Relaxed structures: WMoSe4

One point defect at a time was put into WMoSe4: Se-on-Mo antisite; W vacancy. The perfect cell has 36 atoms. Its lattice was held, and the atoms relaxed.

A neutral W vacancy in WMoSe4 (P-3m1), 36-atom cell, spin-polarized, relaxed in PBE+D3(BJ) (GPAW):
{"group": "P31m", "cell": {"a": 5.675, "c": 25.48}, "sites": [["Mo", "1a", 0, 0, 0.8753], ["Mo", "2b", "1/3", "2/3", 0.8753], ["Mo", "3c", 0, 0.6659, 0.1256], ["Se", "1a", 0, 0, 0.06], ["Se", "1a", 0, 0, 0.1911], ["Se", "1a", 0, 0, 0.5587], ["Se", "1a", 0, 0, 0.6908], ["Se", "2b", "1/3", "2/3", 0.0598], ["Se", "2b", "1/3", "2/3", 0.1915], ["Se", "2b", "1/3", "2/3", 0.5584], ["Se", "2b", "1/3", "2/3", 0.6909], ["Se", "3c", 0, 0.6667, 0.941], ["Se", "3c", 0, 0.6667, 0.8096], ["Se", "3c", 0, 0.6707, 0.4391], ["Se", "3c", 0, 0.6708, 0.3097], ["W", "2b", "1/3", "2/3", 0.3743], ["W", "3c", 0, 0.6659, 0.6247]]}
